Relaxed structures: FeZnTe2

Biaxial strain was applied to FeZnTe2 in the (001) plane. Positive strain is tensile. The atoms and the rest of the lattice relaxed, so that the only stress is the imposed one.

FeZnTe2 (P-4m2), +1.2% biaxial strain in the (001) plane, spin-polarized, relaxed in rev-vdW-DF2 (VASP):
{"group": "P-4m2", "cell": {"a": 4.089, "c": 6.025}, "sites": [["Fe", "1a", 0, 0, 0], ["Te", "2g", 0, 0.5, 0.2833], ["Zn", "1b", 0.5, 0.5, 0]]}

FeZnTe2 (P-4m2), +2.4% biaxial strain in the (001) plane, spin-polarized, relaxed in rev-vdW-DF2 (VASP):
{"group": "P-4m2", "cell": {"a": 4.138, "c": 5.96}, "sites": [["Fe", "1a", 0, 0, 0], ["Te", "2g", 0, 0.5, 0.2825], ["Zn", "1b", 0.5, 0.5, 0]]}

FeZnTe2 (P-4m2), +3.6% biaxial strain in the (001) plane, spin-polarized, relaxed in rev-vdW-DF2 (VASP):
{"group": "P-4m2", "cell": {"a": 4.186, "c": 5.891}, "sites": [["Fe", "1a", 0, 0, 0], ["Te", "2g", 0, 0.5, 0.2818], ["Zn", "1b", 0.5, 0.5, 0]]}

FeZnTe2 (P-4m2), +3.6% biaxial strain in the (001) plane, other dimensions held, spin-polarized, relaxed in rev-vdW-DF2 (VASP):
{"group": "P-4m2", "cell": {"a": 4.186, "c": 6.089}, "sites": [["Fe", "1a", 0, 0, 0], ["Te", "2g", 0, 0.5, 0.2741], ["Zn", "1b", 0.5, 0.5, 0]]}
